Monoclinic NbW3S5Se3 from first principles

The starting structure is that of WS2 (R3m), with 3/8 of the S replaced by Se and 1/4 of the W replaced by Nb in one ordered arrangement.

VASP relaxed the cell in PBE+D3(BJ), with PBE PAW potentials (S, Se, Nb_sv, W_sv), a 450 eV cutoff, Gaussian smearing of 0.1 eV.

Computing times, on virtual CPUs of a shared server
Method | k-points | One run
PBE+D3(BJ) (VASP) | 9×9×9 | 2.2 min on 16 CPUs
r2SCAN (VASP) | 9×9×9 | 5.6 min on 16 CPUs
One run is the wall time to compute the 12-atom cell from scratch, at fixed geometry with those k-points, plus any analysis of its bands, orbitals and charges, which differs between methods.

The density of states is a broadened average over interpolated bands, and can be 20% or more from the value at the Fermi level itself. The orbitals' densities at the program's own Fermi level add up to more than the PBE+D3(BJ) density of states. Two such values in three are over 10% too low, and some by half. The formation energy's elemental references include the S8 molecule.

Monoclinic, Cm (No. 8), with a = 15.351 Å, b = 3.242 Å, c = 11.237 Å, β = 127.7°
S 2a (0.8710, 0, 0.2240), 2a (0.1254, 0, 0.4378), 2a (0.3706, 0, 0.4691), 2a (0.6246, 0, 0.6822), 2a (0.3725, 0, 0.9806)
Se 2a (0.8558, 0, 0.7172), 2a (0.1377, 0, 0.9498), 2a (0.6391, 0, 0.2026)
Nb 2a (0.4967, 0, 0.7451)
W 2a (0.4985, 0, 0.2509), 2a (0.9979, 0, 0.0027), 2a (0.9980, 0, 0.4945)

Formation energy (eV/atom): PBE+D3(BJ) gives −0.857
Volume per atom (Å³): PBE+D3(BJ) gives 18.45
Density of states within 0.4 eV of E_F (states/eV per atom): PBE+D3(BJ) gives 0.27

It has no band gap in PBE+D3(BJ), and the states at the Fermi level are mainly W d and Nb d.